Relaxed structures: HfB2

Films of HfB2 with (10-11) faces were cut to different thicknesses. Each has the bulk's composition, and bare surfaces. The in-plane lattice was held at the bulk's, and all atoms relaxed.

The (10-11) surface of HfB2 (P6/mmm), 6.4 Å film, relaxed in r2SCAN:
9
Lattice="3.136 0 0 -1.568 4.415 0 0 0 17.9694" pbc="T T F"
B 0 3.484 6.612
Hf 1.568 1.648 6.844
B 1.568 4.114 7.082
B 0 0.863 8.653
Hf 0 3.365 8.985
B 1.568 1.453 9.317
B 1.568 2.617 10.887
Hf 0 0.667 11.126
B 0 3.247 11.357

The (10-11) surface of HfB2 (P6/mmm), 6.4 Å film, relaxed in PBEsol:
9
Lattice="3.1271 0 0 -1.5635 4.3842 0 0 0 17.9694" pbc="T T F"
B 0 3.459 6.627
Hf 1.564 1.629 6.858
B 1.564 4.083 7.109
B 0 0.857 8.65
Hf 0 3.342 8.985
B 1.564 1.443 9.32
B 1.564 2.601 10.861
Hf 0 0.671 11.111
B 0 3.225 11.342

The (10-11) surface of HfB2 (P6/mmm), 10.6 Å film, relaxed in r2SCAN:
15
Lattice="3.136 0 0 -1.568 4.415 0 0 0 22.2289" pbc="T T F"
B 0 3.499 6.583
Hf 1.568 1.677 6.833
B 1.568 4.128 7.096
B 0 0.87 8.594
Hf 0 3.371 9
B 1.568 1.442 9.299
B 1.568 2.555 10.764
Hf 0 0.633 11.114
B 0 3.126 11.464
B 0 4.239 12.93
Hf 1.568 2.311 13.229
B 0 0.397 13.634
B 0 1.553 15.133
Hf 0 4.004 15.396
B 1.568 2.183 15.646

The (10-11) surface of HfB2 (P6/mmm), 10.6 Å film, relaxed in PBEsol:
15
Lattice="3.1271 0 0 -1.5635 4.3842 0 0 0 22.2289" pbc="T T F"
B 0 3.456 6.609
Hf 1.564 1.64 6.858
B 1.564 4.08 7.126
B 0 0.851 8.608
Hf 0 3.336 9.01
B 1.564 1.422 9.311
B 1.564 2.535 10.766
Hf 0 0.629 11.114
B 0 3.106 11.463
B 0 4.22 12.918
Hf 1.564 2.306 13.219
B 0 0.407 13.621
B 0 1.562 15.103
Hf 0 4.001 15.371
B 1.564 2.185 15.619

The (10-11) surface of HfB2 (P6/mmm), 14.9 Å film, relaxed in r2SCAN:
21
Lattice="3.136 0 0 -1.568 4.415 0 0 0 26.4883" pbc="T T F"
B 0 3.512 6.571
Hf 1.568 1.693 6.822
B 1.568 4.142 7.085
B 0 0.886 8.578
Hf 0 3.381 8.99
B 1.568 1.457 9.286
B 1.568 2.568 10.752
Hf 0 0.645 11.099
B 0 3.132 11.459
B 0 4.241 12.894
Hf 1.568 2.316 13.244
B 0 0.39 13.595
B 0 1.5 15.029
Hf 0 3.986 15.389
B 1.568 2.064 15.736
B 1.568 3.175 17.202
Hf 0 1.251 17.499
B 0 3.746 17.91
B 1.568 0.49 19.403
Hf 1.568 2.938 19.666
B 0 1.12 19.917

The (10-11) surface of HfB2 (P6/mmm), 14.9 Å film, relaxed in PBEsol:
21
Lattice="3.1271 0 0 -1.5635 4.3842 0 0 0 26.4883" pbc="T T F"
B 0 3.456 6.609
Hf 1.564 1.643 6.859
B 1.564 4.08 7.126
B 0 0.853 8.603
Hf 0 3.333 9.011
B 1.564 1.423 9.31
B 1.564 2.535 10.765
Hf 0 0.627 11.111
B 0 3.099 11.469
B 0 4.21 12.895
Hf 1.564 2.3 13.244
B 0 0.389 13.593
B 0 1.501 15.02
Hf 0 3.972 15.377
B 1.564 2.065 15.723
B 1.564 3.176 17.179
Hf 0 1.267 17.477
B 0 3.746 17.885
B 1.564 0.52 19.362
Hf 1.564 2.957 19.629
B 0 1.144 19.879

The (10-11) surface of HfB2 (P6/mmm), 19.2 Å film, relaxed in r2SCAN:
27
Lattice="3.136 0 0 -1.568 4.415 0 0 0 30.7478" pbc="T T F"
B 0 3.524 6.557
Hf 1.568 1.704 6.813
B 1.568 4.153 7.071
B 0 0.898 8.567
Hf 0 3.392 8.977
B 1.568 1.468 9.276
B 1.568 2.581 10.74
Hf 0 0.659 11.09
B 0 3.143 11.448
B 0 4.256 12.879
Hf 1.568 2.325 13.232
B 0 0.401 13.585
B 0 1.512 15.019
Hf 0 3.999 15.374
B 1.568 2.07 15.729
B 1.568 3.182 17.163
Hf 0 1.257 17.515
B 0 3.742 17.868
B 1.568 0.439 19.3
Hf 1.568 2.924 19.658
B 0 1.002 20.008
B 0 2.114 21.471
Hf 1.568 0.19 21.77
B 1.568 2.685 22.181
B 1.568 3.844 23.676
Hf 0 1.878 23.935
B 1.568 0.059 24.19

The (10-11) surface of HfB2 (P6/mmm), 19.2 Å film, relaxed in PBEsol:
27
Lattice="3.1271 0 0 -1.5635 4.3842 0 0 0 30.7478" pbc="T T F"
B 0 3.454 6.607
Hf 1.564 1.64 6.861
B 1.564 4.077 7.125
B 0 0.851 8.603
Hf 0 3.33 9.011
B 1.564 1.421 9.311
B 1.564 2.533 10.764
Hf 0 0.626 11.113
B 0 3.096 11.469
B 0 4.21 12.892
Hf 1.564 2.296 13.244
B 0 0.386 13.595
B 0 1.5 15.021
Hf 0 3.971 15.374
B 1.564 2.058 15.727
B 1.564 3.171 17.153
Hf 0 1.261 17.504
B 0 3.731 17.856
B 1.564 0.461 19.279
Hf 1.564 2.931 19.635
B 0 1.024 19.984
B 0 2.137 21.437
Hf 1.564 0.228 21.737
B 1.564 2.706 22.145
B 1.564 3.865 23.623
Hf 0 1.918 23.887
B 1.564 0.104 24.141
